Orthorhombic V2Ni2PtPd from first principles

V2Ni2PtPd was built from V2Pt3Pd (Pmm2) by replacing 66.7% of the Pt by Ni in an ordered pattern.

The geometry is from r2SCAN (our DFT code, 500 eV cutoff) under symmetry constraints. Values from the hybrid HSE06 (our DFT code) and PBEsol (our DFT code) follow a separate relaxation.

Computing times, on virtual CPUs of a shared AMD EPYC server
Method | k-points | One run
r2SCAN (our DFT code) | 14×10×5 | 2 min on 1 CPU
PBEsol (our DFT code) | 14×10×5 | 80 s on 1 CPU
HSE06 (our DFT code) | 11×8×4 | 87 s on 4 CPUs
RPA@r2SCAN (VASP) | n/a | not given
PBEsol+DMFT (w2dynamics) | 14×10×4 | not given
One run is the wall time to compute the 6-atom cell from scratch, at fixed geometry with those k-points, plus any analysis of its bands, orbitals and charges, which differs between methods. The RPA's time for a cell covers about twenty starts of its program, on the primitive cell and several k-meshes, which count as one run. DMFT's k-points and times are for primitive cells, which can have fewer atoms, and one run covers its bands and all the iterations of its loop.

The properties listed below are for a state with no moment on Ni. HSE06 tends to make a metal's bands too wide and its moments too large, so a GGA is often nearer to measurement. The density of states is a broadened average over interpolated bands, and can be 20% or more from the value at the Fermi level itself.

The crystal is orthorhombic, Pmm2 (No. 25), with a = 2.664 Å, b = 3.591 Å, c = 8.000 Å. Its sites are V 1a (0, 0, 0.994), 1d (1/2, 1/2, 0.494); Pd 1a (0, 0, 0.668); Ni 1a (0, 0, 0.342), 1d (1/2, 1/2, 0.839); Pt 1d (1/2, 1/2, 0.167).

Property | r2SCAN | HSE06 | PBEsol
Formation energy (eV/atom) | −0.332 | −0.315 | −0.354
Volume per atom (Å³) | 12.75 | 12.62 | 12.57
Bulk modulus (GPa) | n/a | n/a | 243
Density of states within 0.4 eV of E_F (states/eV per atom) | 0.80 | 0.58 | 0.84
Shear modulus (GPa) | n/a | n/a | 100
Debye temperature from elasticity (K) | n/a | n/a | 424

It has no band gap in r2SCAN, and the states at the Fermi level are mainly V d and Ni d. It has none in HSE06 either. The machine-learned potential SevenNet-0 disagrees on the shear modulus, giving 44 GPa. Dynamical mean-field theory (PBEsol+DMFT in w2dynamics; U = 8.5 eV and J = 0.93 eV on Ni d; U = 5.1 eV and J = 0.7 eV on Pd d; U = 4.9 eV and J = 0.64 eV on V d) describes the paramagnet at 600 K. Such results depend on U and J. The paramagnet is a Fermi liquid. It has a mass enhancement of 1.4 and no large unscreened d moment.

At 0 K, r2SCAN finds no imaginary vibration at the zone centre, though the machine-learned potential SevenNet-0 finds it unstable, with imaginary vibration in a supercell of 48 atoms (down to 87i cm⁻¹). Its r2SCAN energy of mixing from V2Pt3Pd and V2Ni3Pd in the Pmm2 structure is −12 meV/atom. The RPA's numerical error is about 5 meV per atom in a crystal with a clear gap and 15 in one without, or at times three times that, so it doesn't resolve smaller differences. Its formation energies count from magnetic elements whose own energies can be 0.1 to 0.2 eV per atom off. In RPA@r2SCAN (VASP), at the r2SCAN geometry, this crystal's formation energy from the elements is −0.359 eV/atom, and its energy of mixing from V2Pt3Pd and V2Ni3Pd in the Pmm2 structure is −15.1 meV/atom.